Relaxed structures: ZrRu2Si2

Superlattices of ZrRu2Si2 and ZrRu2Ge2 were built with (100) interfaces. Each has n planes of Si and then n of Ge, and n was varied. Indices refer to the conventional cell of the ordered crystal (I4/mmm). Each stands free: its atoms and lattice relaxed, so the two kinds of layer share one in-plane lattice. The two pure crystals are given unstrained, in the same structure.

ZrRu2Si2 (I4/mmm), relaxed in PBEsol:
{"group": "I4/mmm", "cell": {"a": 4.05, "c": 9.333}, "sites": [["Ru", "4d", 0, 0.5, 0.25], ["Si", "4e", 0, 0, 0.374], ["Zr", "2a", 0, 0, 0]]}

ZrRu2Si2 (I4/mmm), relaxed in HSE06:
{"group": "I4/mmm", "cell": {"a": 4.07, "c": 9.254}, "sites": [["Ru", "4d", 0, 0.5, 0.25], ["Si", "4e", 0, 0, 0.3719], ["Zr", "2a", 0, 0, 0]]}

ZrRu2SiGe (P4/mmm), 1 + 1 superlattice, relaxed in PBEsol:
{"group": "P4/mmm", "cell": {"a": 4.084, "c": 9.487}, "sites": [["Ge", "2g", 0, 0, 0.3737], ["Ru", "4i", 0, 0.5, 0.2426], ["Si", "2h", 0.5, 0.5, 0.1242], ["Zr", "1a", 0, 0, 0], ["Zr", "1d", 0.5, 0.5, 0.5]]}

ZrRu2SiGe (P4/mmm), 1 + 1 superlattice, relaxed in HSE06:
{"group": "P4/mmm", "cell": {"a": 4.109, "c": 9.398}, "sites": [["Ge", "2g", 0, 0, 0.3715], ["Ru", "4i", 0, 0.5, 0.2426], ["Si", "2h", 0.5, 0.5, 0.1266], ["Zr", "1a", 0, 0, 0], ["Zr", "1d", 0.5, 0.5, 0.5]]}

ZrRu2SiGe (Pmmn), 2 + 2 superlattice, relaxed in PBEsol:
{"group": "Pmmn", "origin": 2, "cell": {"a": 4.077, "b": 9.482, "c": 8.2}, "sites": [["Ge", "4e", 0.25, 0.6244, 0.3721], ["Ru", "4e", 0.25, 0.005, 0.1217], ["Ru", "4e", 0.25, 0.5071, 0.629], ["Si", "4e", 0.25, 0.6246, 0.8785], ["Zr", "2a", 0.25, 0.25, 0.3614], ["Zr", "2a", 0.25, 0.25, 0.8878]]}

ZrRu2SiGe (Pmmn), 2 + 2 superlattice, relaxed in HSE06:
{"group": "Pmmn", "origin": 2, "cell": {"a": 4.103, "b": 9.397, "c": 8.245}, "sites": [["Ge", "4e", 0.25, 0.6222, 0.3722], ["Ru", "4e", 0.25, 0.0051, 0.1216], ["Ru", "4e", 0.25, 0.5069, 0.6291], ["Si", "4e", 0.25, 0.6223, 0.8784], ["Zr", "2a", 0.25, 0.25, 0.3615], ["Zr", "2a", 0.25, 0.25, 0.8877]]}

ZrRu2Ge2 (I4/mmm), relaxed in PBEsol:
{"group": "I4/mmm", "cell": {"a": 4.125, "c": 9.612}, "sites": [["Ge", "4e", 0, 0, 0.3752], ["Ru", "4d", 0, 0.5, 0.25], ["Zr", "2a", 0, 0, 0]]}

ZrRu2Ge2 (I4/mmm), relaxed in HSE06:
{"group": "I4/mmm", "cell": {"a": 4.158, "c": 9.507}, "sites": [["Ge", "4e", 0, 0, 0.3728], ["Ru", "4d", 0, 0.5, 0.25], ["Zr", "2a", 0, 0, 0]]}
